Computed properties of AgZr6Sn (P-6m2)

This crystal was modelled from MgZr6Sn (P-6m2) by replacing Mg by Ag.

Structure relaxed by PBEsol in our DFT code. Relaxed separately: r2SCAN (our DFT code).

Computing times, on virtual CPUs of a shared AMD EPYC server
Method | k-points | One run
PBEsol (our DFT code) | 7×7×8 | 46 s on 1 CPU
r2SCAN (our DFT code) | 7×7×8 | 63 s on 1 CPU
MS-B86bl (VASP) | 7×7×8 | not given
HSE06 (our DFT code) | 6×6×7 | 52 s on 6 CPUs
One run is the wall time to compute the 8-atom cell from scratch, at fixed geometry with those k-points, plus any analysis of its bands, orbitals and charges, which differs between methods.

The resistivity is only the part that phonons cause in a perfect, ordered crystal, by the Boltzmann equation with harmonic phonons and no thermal expansion. In tests, half of 74 compounds measured 1.1 to 2 times r2SCAN's value, or 1.2 to 2.1 times PBEsol's, in part from their defects. A quarter measured more, carbides often several times as much, and a few about a third less than was computed. With a mean free path under about 3 nm a real metal's resistivity begins to saturate. That is left out, and may be why PBEsol puts titanium's and vanadium's about 25% high. Vanadium's is 60% high in r2SCAN, which makes its coupling too strong. The mean over directions is the inverse of the mean conductivity, and is near a polycrystal's value.

The crystal is hexagonal (P-6m2). Its primitive cell in extended XYZ format, in Å:
8
Lattice="6.1706 0 0 -3.0853 5.3439 0 0 0 5.1146" pbc="T T T"
Ag 0 0 0
Zr 1.51 2.691 0
Zr -1.51 2.691 0
Zr 0 5.306 0
Zr 4.642 0.883 2.557
Zr 1.529 0.883 2.557
Zr 3.085 3.579 2.557
Sn 0 3.563 2.557

Formation energy (eV/atom): PBEsol gives −0.221, r2SCAN gives −0.183
Volume per atom (Å³): PBEsol gives 21.08, r2SCAN gives 21.87
Resistivity from phonons at 300 K (mean over directions), in μΩ cm: r2SCAN gives 149.3
Bulk modulus (GPa): PBEsol gives 109

It has no band gap in PBEsol, and the states at the Fermi level are mainly Zr d. It has none in HSE06 either.

At 0 K, PBEsol finds no imaginary vibration in a supercell of 64 atoms.